Relaxed structures: Y3Au2Al7

The amount of Li in Y3Au2Al7 was varied, by putting it in place of one Au atom in cells of 36 and 24 atoms. In each cell the atoms and the lattice relaxed.

Y3Au2Al7 (R-3m), relaxed in MS-B86bl (VASP):
{"group": "R-3m", "cell": {"a": 5.573, "c": 26.068}, "sites": [["Al", "3b", 0, 0, 0.5], ["Al", "18h", 0.0092, 0.5046, 0.9177], ["Au", "6c", 0, 0, 0.3364], ["Y", "3a", 0, 0, 0], ["Y", "6c", 0, 0, 0.1427]]}

Li substituting for Au in Y3Au2Al7 (R-3m), 16.7% Li, relaxed in r2SCAN (VASP):
36
Lattice="-2.7681 1.5981 8.6961 8.2963 -4.7898 -0.0034 8.2949 4.7875 -0.0017" pbc="T T T"
Li 2.773 -1.601 0.033
Y 11.061 -0.073 0.008
Y 5.592 0.035 0.01
Au 8.297 -1.596 0.068
Au 5.529 3.19 0.069
Al 6.872 -2.413 2.137
Al 9.716 -2.419 2.136
Al 8.298 0.043 2.137
Al 13.821 0.042 2.136
Al 4.11 2.37 2.139
Al 6.951 2.373 2.138
Al 4.156 -2.4 2.17
Al 2.767 0.011 2.166
Al 9.669 2.386 2.164
Y -0.001 0 3.691
Y 5.528 -0.001 3.718
Y 11.06 0.001 3.717
Al 8.295 -1.602 4.344
Al 5.534 3.195 4.346
Al 2.76 -1.593 4.371
Y 5.517 -3.185 4.974
Y 2.773 1.6 4.976
Y 8.296 1.586 4.974
Al 1.342 -0.775 6.506
Al -0.004 1.554 6.501
Al 6.947 4.014 6.499
Al 4.18 -0.791 6.571
Al 6.89 -0.77 6.56
Al 9.697 -0.772 6.56
Al 5.516 1.565 6.561
Al 11.07 1.563 6.57
Al 4.11 3.995 6.562
Au 2.605 -1.504 8.636
Au -0.002 3.017 8.631
Au 5.681 3.281 8.629
Y 5.467 -3.156 8.691

Li substituting for Au in Y3Au2Al7 (R-3m), 16.7% Li, relaxed in PBEsol (VASP):
36
Lattice="-2.7552 1.5907 8.6515 8.2585 -4.768 -0.003 8.2571 4.7657 -0.0015" pbc="T T T"
Li 2.751 -1.588 0.033
Y 11.011 -0.069 0.008
Y 5.564 0.032 0.009
Au 8.26 -1.588 0.069
Au 5.504 3.174 0.07
Al 6.84 -2.402 2.131
Al 9.673 -2.41 2.131
Al 8.261 0.044 2.131
Al 13.757 0.044 2.13
Al 4.091 2.357 2.133
Al 6.922 2.362 2.132
Al 4.137 -2.389 2.157
Al 2.755 0.011 2.155
Al 9.625 2.374 2.154
Y 0 0 3.674
Y 5.503 -0.002 3.699
Y 11.01 0.001 3.698
Al 2.748 -1.586 4.349
Al 8.258 -1.595 4.322
Al 5.508 3.18 4.323
Y 5.493 -3.171 4.949
Y 2.76 1.592 4.95
Y 8.259 1.579 4.948
Al 1.333 -0.77 6.474
Al 4.162 -0.786 6.534
Al 6.858 -0.766 6.522
Al 9.655 -0.769 6.522
Al -0.004 1.545 6.467
Al 5.493 1.557 6.523
Al 11.019 1.554 6.532
Al 4.091 3.978 6.524
Al 6.917 3.996 6.465
Y 5.443 -3.142 8.647
Au 2.612 -1.508 8.591
Au -0.002 3.021 8.586
Au 5.64 3.257 8.585

Li substituting for Au in Y3Au2Al7 (R-3m), 25% Li, relaxed in r2SCAN (VASP):
24
Lattice="-5.5252 0 0 2.7626 4.785 0 -2.7626 1.595 -17.3771" pbc="T T T"
Au -2.763 4.785 -17.309
Al -5.525 1.631 -15.221
Al -4.175 3.97 -15.221
Al -1.35 3.97 -15.221
Y -2.763 1.595 -13.674
Al -2.763 4.785 -13.007
Y -5.525 3.19 -12.399
Al -2.763 3.151 -10.827
Al -4.178 5.602 -10.827
Al -1.347 5.602 -10.827
Y 0 3.19 -8.673
Au -2.763 4.785 -8.747
Li -2.763 1.595 -8.642
Al -4.165 0.785 -6.551
Al -1.36 0.785 -6.551
Al -2.763 3.215 -6.551
Y 0 3.19 -4.99
Al -2.763 1.595 -4.342
Y -2.763 4.785 -3.731
Al -4.176 2.411 -2.154
Al -1.349 2.411 -2.154
Al 0 4.748 -2.154
Au -2.763 1.595 -0.065
Y 0 0 0.001

Li substituting for Au in Y3Au2Al7 (R-3m), 25% Li, relaxed in PBEsol (VASP):
24
Lattice="-5.5002 0 0 2.7501 4.7633 0 -2.7501 1.5878 -17.2881" pbc="T T T"
Y -2.75 1.588 -17.285
Au -2.75 4.763 -17.22
Al -5.5 1.624 -15.137
Al -4.157 3.951 -15.137
Al -1.343 3.951 -15.137
Y -2.75 1.588 -13.602
Al -2.75 4.763 -12.939
Y -5.5 3.176 -12.334
Al -2.75 3.134 -10.772
Al -4.161 5.578 -10.772
Al -1.339 5.578 -10.772
Au -2.75 4.763 -8.702
Li -2.75 1.588 -8.599
Y 0 3.176 -8.632
Al -4.146 0.782 -6.518
Al -1.354 0.782 -6.518
Al -2.75 3.2 -6.518
Y 0 3.176 -4.965
Al -2.75 1.588 -4.322
Y -2.75 4.763 -3.713
Al -4.158 2.401 -2.148
Al -1.342 2.401 -2.148
Al 0 4.725 -2.148
Au -2.75 1.588 -0.064
